Cubic Y2Sc6O from first principles

The starting structure is a calculated one from the Alexandria database (agm005776509).

We optimised the atoms and lattice with plane-wave PBEsol in our DFT code, keeping the symmetry. We then ran the hybrid HSE06 (our DFT code) on the result. For comparison we relaxed it with the machine-learned potential SevenNet-0 and r2SCAN (our DFT code).

Computing times, on virtual CPUs of a shared Intel Xeon server
Method | k-points | One run
PBEsol (our DFT code) | 6×6×6 | 33 s on 1 CPU
r2SCAN (our DFT code) | 6×6×6 | 55 s on 1 CPU
HLE17 (VASP) | 6×6×6 | not given
HSE06 (our DFT code) | 6×6×6 | 84 s on 6 CPUs
SevenNet-0 | n/a | under 1 s on 1 CPU
One run is the wall time to compute the 9-atom cell from scratch, at fixed geometry with those k-points, plus any analysis of its bands, orbitals and charges, which differs between methods.

HSE06 tends to make a metal's bands too wide and its moments too large, so a GGA is often nearer to measurement. The density of states is a broadened average over interpolated bands, and can be 20% or more from the value at the Fermi level itself.

The crystal is cubic, Fm-3m (No. 225), with a = 9.304 Å. Its sites are O 4a (0, 0, 0); Sc 24e (0, 0, 0.239); Y 8c (1/4, 1/4, 1/4).

At 0 K, PBEsol finds no imaginary vibration in a supercell of 72 atoms, though SevenNet-0 finds it unstable, with imaginary vibration at the zone centre (down to 414i cm⁻¹).

Property | Method and value
Formation energy (eV/atom) | PBEsol gives −0.603, SevenNet-0 gives −0.502, r2SCAN gives −0.595
Volume per atom (Å³) | PBEsol gives 22.37, SevenNet-0 gives 23.87, r2SCAN gives 23.69
Bulk modulus (GPa) | PBEsol gives 51
Density of states at E_F (states/eV per atom) | PBEsol gives 1.46, HSE06 gives 1.22, r2SCAN gives 1.60
Shear modulus (GPa) | PBEsol gives 11
Highest phonon at Γ (cm⁻¹) | PBEsol gives 354, SevenNet-0 gives 281

It has no band gap in PBEsol, and the states at the Fermi level are mainly Sc d and Y d. It has none in HSE06 either.